Relaxed structures: Ge5Sn

A uniaxial stress strained Ge5Sn along [001]. Positive strain is tensile. The atoms and the rest of the lattice relaxed, so that the only stress is the imposed one.

Ge5Sn (I-4m2), -0.75% uniaxial strain along [001], relaxed in PBEsol (GPAW):
{"group": "I-4m2", "cell": {"a": 4.128, "c": 17.394}, "sites": [["Ge", "2c", 0, 0.5, 0.25], ["Ge", "4e", 0, 0, 0.3296], ["Ge", "4f", 0, 0.5, 0.5911], ["Sn", "2a", 0, 0, 0]]}

Ge5Sn (I-4m2), +0.75% uniaxial strain along [001], relaxed in PBEsol (GPAW):
{"group": "I-4m2", "cell": {"a": 4.11, "c": 17.657}, "sites": [["Ge", "2c", 0, 0.5, 0.25], ["Ge", "4e", 0, 0, 0.3297], ["Ge", "4f", 0, 0.5, 0.591], ["Sn", "2a", 0, 0, 0]]}

Ge5Sn (I-4m2), +1.5% uniaxial strain along [001], relaxed in PBEsol (GPAW):
{"group": "I-4m2", "cell": {"a": 4.102, "c": 17.789}, "sites": [["Ge", "2c", 0, 0.5, 0.25], ["Ge", "4e", 0, 0, 0.3297], ["Ge", "4f", 0, 0.5, 0.591], ["Sn", "2a", 0, 0, 0]]}

Ge5Sn (I-4m2), +1.5% uniaxial strain along [001], other dimensions held, relaxed in PBEsol (GPAW):
{"group": "I-4m2", "cell": {"a": 4.119, "c": 17.789}, "sites": [["Ge", "2c", 0, 0.5, 0.25], ["Ge", "4e", 0, 0, 0.3297], ["Ge", "4f", 0, 0.5, 0.591], ["Sn", "2a", 0, 0, 0]]}
